Trigonal HfZr3Se4H8 from first principles

This crystal was modelled from HfSeH2 (R3m) by replacing 75% of the Hf by Zr in an ordered pattern.

Our DFT code relaxed the cell in HSE06, with our DFT code's soft PAW datasets, plane waves to 420 eV, Gaussian smearing of 0.02 eV. That geometry also served for G0W0@PBEsol (VASP). A copy was also relaxed with r2SCAN (our DFT code).

Computing times, on virtual CPUs of a shared AMD EPYC server
Method | k-points | One run
HSE06 (our DFT code) | 5×5×5 | 79 s on 4 CPUs
HSE06 (VASP) | 3×3×3 | not given
r2SCAN (our DFT code) | 5×5×5 | 52 s on 1 CPU
TASK (GPAW) | 5×5×5 | not given
TASK (GPAW, second run) | 5×5×5 | not given
r2SCAN0 (our DFT code) | 3×3×3 | 62 s on 2 CPUs
G0W0@PBEsol (VASP) | 2×2×2 | not given
evGW0@r2SCAN (VASP) | 2×2×2 | not given
RPA@r2SCAN (VASP) | n/a | not given
One run is the wall time to compute the 16-atom cell from scratch, at fixed geometry with those k-points, plus any analysis of its bands, orbitals and charges, which differs between methods. Semilocal runs correct the energies, forces and stresses of HSE06 (VASP) for a coarse k-mesh, and a single run's time leaves them out. The RPA's time for a cell covers about twenty starts of its program, on the primitive cell and several k-meshes, which count as one run.

The G0W0@PBEsol gap is rough, as its basis and k-mesh aren't fully converged.

Trigonal, R3m (No. 160, hexagonal axes), with a = 6.978 Å, c = 13.780 Å
H 9b (0.1677, 0.3354, 0.1458), 3a (0, 0, 0.8121), 9b (0.0012, 0.5006, 0.1112), 3a (0, 0, 0.1114)
Se 9b (0.0006, 0.5003, 0.2968), 3a (0, 0, 0.2974)
Zr 9b (0.3334, 0.1667, 0.1666)
Hf 3a (0, 0, 0.5002)

Method | Band gap (eV) | Formation energy (eV/atom) | Volume per atom (Å³) | Harmonic-mean hole mass (m_e)
HSE06 | 0.95 | −0.907 | 12.11 | n/a
G0W0@PBEsol | 1.06 | n/a | n/a | n/a
r2SCAN | 0.65 | −0.912 | 12.26 | 6.64

In HSE06 the gap is indirect. The self-consistent evGW0@r2SCAN in the program VASP gives a band gap of 1.25 eV. r2SCAN0 typically makes a semiconductor's gap 0.7 eV too wide. The hybrid r2SCAN0 in our DFT code disagrees on the band gap, giving 1.66 eV. AM05 in the program VASP disagrees on the band gap, giving 0.12 eV.

At 0 K, PBEsol in our DFT code finds no imaginary vibration at the zone centre. The RPA's numerical error is about 5 meV per atom in a crystal with a clear gap and 15 in one without, or at times three times that, so it doesn't resolve smaller differences. Between two structures, the frozen 4f shell of Hf can add up to 5 meV per atom for each 1% by which their volumes differ. In RPA@r2SCAN (VASP), at the HSE06 geometry, this crystal's formation energy from the elements is −0.854 eV/atom, and its energy of mixing from HfSeH2 and ZrSeH2 in the R3m structure is −0.8 meV/atom.